Computed properties of AlNbCSi (R3m)

AlNbCSi was modelled from TiNbCSi (R3m; itself made from TiNbC2 by substitution) by replacing Ti by V, then replacing V by Al.

Structure relaxed by PBE in the program VASP. Relaxed separately: the machine-learned potential SevenNet-l3i5.

Computing times, on virtual CPUs of a shared server
Method | k-points | One run
PBE (VASP) | 13×13×13 | 2.4 min on 1 CPU
r2SCAN (VASP) | 13×13×13 | 6.4 min on 1 CPU
SevenNet-l3i5 | n/a | under 1 s on 1 CPU
One run is the wall time to compute the 4-atom cell from scratch, at fixed geometry with those k-points, plus any analysis of its bands, orbitals and charges, which differs between methods.

The density of states is a broadened average over interpolated bands, and can be 20% or more from the value at the Fermi level itself. The formation energy's elemental references include diamond-cubic C. The Fermi velocity is from interpolated bands, which at times puts it 10 to 20% too low.

The crystal is trigonal (R3m). Its primitive cell in JSON:
{"lattice_angstrom": [[-1.527, 2.6448, 0.0], [1.527, 2.6448, 0.0], [0.0, -1.7632, -6.6247]], "species": ["C", "Si", "Al", "Nb"], "fractional": [[0.7558, 0.7558, 0.2674], [0.2496, 0.2496, 0.7488], [0.474, 0.474, 0.4219], [0.0206, 0.0206, 0.0619]]}

Property | PBE | SevenNet-l3i5
Formation energy (eV/atom) | −0.217 | −0.240
Volume per atom (Å³) | 13.38 | 13.24
Bulk modulus (GPa) | n/a | 175
Density of states at E_F (states/eV per atom) | 0.29 | n/a
Mean Fermi velocity (10⁵ m/s) | 5.8 | n/a

It has no band gap in PBE.

At 0 K, SevenNet-l3i5 finds no imaginary vibration in a supercell of 16 atoms.